Relaxed structures: TaNbAs2

The amount of Zr in TaNbAs2 was varied, by putting it in place of one Nb atom in cells of 36 and 20 atoms. In each cell the atoms and the lattice relaxed.

Zr substituting for Nb in TaNbAs2 (Imm2), 11.1% Zr, relaxed in r2SCAN (VASP):
{"group": "Imm2", "cell": {"a": 10.346, "b": 10.397, "c": 11.796}, "sites": [["As", "2a", 0, 0, 0.8348], ["As", "2b", 0, 0.5, 0.5833], ["As", "4c", 0.1663, 0, 0.0844], ["As", "4c", 0.1691, 0.5, 0.3358], ["As", "4d", 0, 0.1672, 0.5839], ["As", "4d", 0, 0.334, 0.835], ["As", "8e", 0.1662, 0.1672, 0.334], ["As", "8e", 0.1701, 0.331, 0.0826], ["Nb", "4c", 0.1655, 0, 0.6666], ["Nb", "4d", 0, 0.1676, 0.1661], ["Nb", "8e", 0.1659, 0.3342, 0.6664], ["Ta", "2a", 0, 0, 0.417], ["Ta", "4c", 0.1677, 0.5, 0.9161], ["Ta", "4d", 0, 0.3328, 0.4176], ["Ta", "8e", 0.1666, 0.1663, 0.9172], ["Zr", "2b", 0, 0.5, 0.1657]]}

Zr substituting for Nb in TaNbAs2 (Imm2), 11.1% Zr, relaxed in PBEsol (Quantum ESPRESSO):
{"group": "Imm2", "cell": {"a": 10.304, "b": 10.347, "c": 11.662}, "sites": [["As", "2a", 0, 0, 0.8349], ["As", "2b", 0, 0.5, 0.584], ["As", "4c", 0.1664, 0, 0.0848], ["As", "4c", 0.1687, 0.5, 0.3358], ["As", "4d", 0, 0.1672, 0.5845], ["As", "4d", 0, 0.334, 0.8353], ["As", "8e", 0.1661, 0.1673, 0.334], ["As", "8e", 0.17, 0.3313, 0.0831], ["Nb", "4c", 0.1656, 0, 0.6664], ["Nb", "4d", 0, 0.1675, 0.1657], ["Nb", "8e", 0.1659, 0.3343, 0.6663], ["Ta", "2a", 0, 0, 0.4167], ["Ta", "4c", 0.168, 0.5, 0.9158], ["Ta", "4d", 0, 0.3331, 0.4173], ["Ta", "8e", 0.1666, 0.1663, 0.9168], ["Zr", "2b", 0, 0.5, 0.1653]]}

Zr substituting for Nb in TaNbAs2 (Imm2), 20% Zr, relaxed in r2SCAN (VASP):
20
Lattice="-6.9337 3.4655 0 -3.467 -6.9312 0 -5.2003 -1.7329 5.9037" pbc="T T T"
Nb -5.211 -5.21 0.006
Nb -8.657 -1.721 0.006
Nb -5.203 -1.742 0
Zr -1.733 -1.733 0.007
Nb -5.198 1.742 0
As -6.934 -3.466 0.981
As -3.496 -3.492 0.988
As -10.372 -3.439 0.988
As -6.901 -0.024 0.99
As -3.5 0.023 0.99
Ta -6.941 -5.204 2.945
Ta -10.401 -1.733 2.947
Ta -6.926 -1.727 2.945
Ta -10.401 -5.202 2.95
Ta -3.467 -1.73 2.95
As -8.667 -6.931 3.932
As -12.137 -3.464 3.918
As -8.691 -3.468 3.907
As -5.177 -3.464 3.907
As -8.665 -0.002 3.918

Zr substituting for Nb in TaNbAs2 (Imm2), 20% Zr, relaxed in PBEsol (Quantum ESPRESSO):
20
Lattice="-6.9028 3.4499 0 -3.4516 -6.9001 0 -5.1772 -1.7251 5.8336" pbc="T T T"
Nb -5.188 -5.187 0.01
Nb -8.618 -1.714 0.01
Nb -5.179 -1.734 0.001
Zr -1.726 -1.725 0.012
Nb -5.176 1.734 0.001
As -6.903 -3.45 0.961
As -3.48 -3.474 0.969
As -10.326 -3.427 0.969
As -6.87 -0.02 0.972
As -3.484 0.02 0.972
Ta -10.353 -5.178 2.92
Ta -6.911 -5.179 2.913
Ta -10.354 -1.725 2.917
Ta -6.895 -1.722 2.913
Ta -3.453 -1.722 2.92
As -8.629 -6.9 3.886
As -8.649 -3.451 3.86
As -12.083 -3.448 3.87
As -5.157 -3.449 3.86
As -8.626 -0.003 3.87
